Relaxed structures: GeSb2Se2Te2

In GeSb2Se2Te2, every Sb atom was replaced by Sc or Bi. Each began in the structure of GeSb2Se2Te2, and the atoms and the lattice relaxed within its symmetry.

GeBi2Se2Te2 (Imm2), unstable to distortion according to a learned potential, relaxed in PBEsol (GPAW) (doubtful: the result may have an error that comes from the set-up or the analysis):
{"group": "Imm2", "cell": {"a": 5.915, "b": 5.98, "c": 11.865}, "sites": [["Bi", "2a", 0, 0, 0.4727], ["Bi", "2b", 0, 0.5, 0.7447], ["Ge", "2a", 0, 0, 0.9921], ["Se", "2a", 0, 0, 0.2462], ["Se", "2b", 0, 0.5, 0.5064], ["Te", "2a", 0, 0, 0.7648], ["Te", "2b", 0, 0.5, 0.0231]]}
